Relaxed structures: Ga3AlO6

One point defect at a time was put into Ga3AlO6: Ga vacancy (site 3 of 3); Al-on-Ga antisite (site 3 of 3); O interstitial. The perfect cell has 40 atoms. Its lattice was held, and the atoms relaxed.

A neutral Ga vacancy (site 3 of 3) in Ga3AlO6 (R3), 40-atom cell, spin-polarized, relaxed in PBEsol (VASP):
{"group": "R3", "cell": {"a": 9.896, "c": 13.342}, "sites": [["Al", "3a", 0, 0, 0.8521], ["Al", "9b", 0.1671, 0.3367, 0.1842], ["Ga", "3a", 0, 0, 0.1663], ["Ga", "3a", 0, 0, 0.6411], ["Ga", "9b", 0.1667, 0.8303, 0.4773], ["Ga", "9b", 0.1669, 0.3367, 0.6887], ["Ga", "9b", 0.1691, 0.8257, 0.9739], ["O", "9b", 0.0044, 0.1501, 0.7526], ["O", "9b", 0.0052, 0.3479, 0.2527], ["O", "9b", 0.0098, 0.841, 0.2439], ["O", "9b", 0.0102, 0.8299, 0.5799], ["O", "9b", 0.0151, 0.1837, 0.0893], ["O", "9b", 0.0163, 0.6829, 0.0825], ["O", "9b", 0.1519, 0.4645, 0.0863], ["O", "9b", 0.1721, 0.6809, 0.5836]]}

A neutral Al-on-Ga antisite (site 3 of 3) in Ga3AlO6 (R3), 40-atom cell, relaxed in PBEsol (VASP):
{"group": "R3", "cell": {"a": 9.896, "c": 13.342}, "sites": [["Al", "3a", 0, 0, 0.3513], ["Al", "3a", 0, 0, 0.8508], ["Al", "9b", 0.1664, 0.8329, 0.1838], ["Ga", "3a", 0, 0, 0.1438], ["Ga", "3a", 0, 0, 0.6409], ["Ga", "9b", 0.0001, 0.5003, 0.3552], ["Ga", "9b", 0.0025, 0.5005, 0.1438], ["Ga", "9b", 0.1674, 0.3349, 0.9742], ["O", "9b", 0.0014, 0.1502, 0.7529], ["O", "9b", 0.003, 0.6505, 0.7537], ["O", "9b", 0.0075, 0.3492, 0.2496], ["O", "9b", 0.0084, 0.826, 0.5838], ["O", "9b", 0.009, 0.8528, 0.2524], ["O", "9b", 0.0168, 0.1864, 0.0865], ["O", "9b", 0.1729, 0.6815, 0.5837], ["O", "9b", 0.175, 0.4896, 0.0849]]}

A neutral O interstitial in Ga3AlO6 (R3), 40-atom cell, relaxed in PBEsol (VASP):
41
Lattice="4.4475 -4.948 2.8567 4.4475 0 -5.7135 4.4475 4.948 2.8567" pbc="T T T"
O 5.59 -0.776 -4.082
Ga 4.194 0.158 -2.856
O 5.639 1.487 -2.915
Al 6.947 -0.02 -2.838
O 7.81 -1.656 -2.735
O 7.791 3.251 -2.657
O 7.829 -3.955 -1.516
Ga 9.19 -2.452 -1.475
O 5.648 -0.685 -1.543
O 7.81 0.929 -1.479
Ga 6.34 2.467 -1.458
Ga 6.381 -2.477 -1.428
Ga 9.283 2.401 -1.421
O 10.074 -0.788 -1.259
O 3.388 0.83 -1.253
O 7.344 3.728 -0.181
O 7.783 -1.785 -0.071
O 3.31 -1.551 -0.02
Ga 1.938 -0.029 0.029
Ga 4.768 -0.005 0.022
Ga 8.543 -0.021 0.03
Al 11.388 -0.021 0.026
O 10.156 1.407 -0.025
O 5.615 -3.269 0.155
O 5.661 1.715 0.174
O 8.275 2.693 0.302
O 9.976 -0.734 1.253
Ga 4.12 -2.511 1.426
Al 6.912 -2.504 1.436
O 5.6 -1.043 1.413
O 3.36 0.69 1.371
Al 6.892 2.378 1.519
Ga 4.091 2.457 1.47
O 5.527 3.9 1.513
O 7.764 0.702 1.638
O 5.621 -3.225 2.709
O 5.606 1.675 2.728
O 7.792 -1.594 2.826
Ga 6.407 -0.081 2.878
Ga 9.209 -0.052 2.893
O 7.817 0.674 4.232
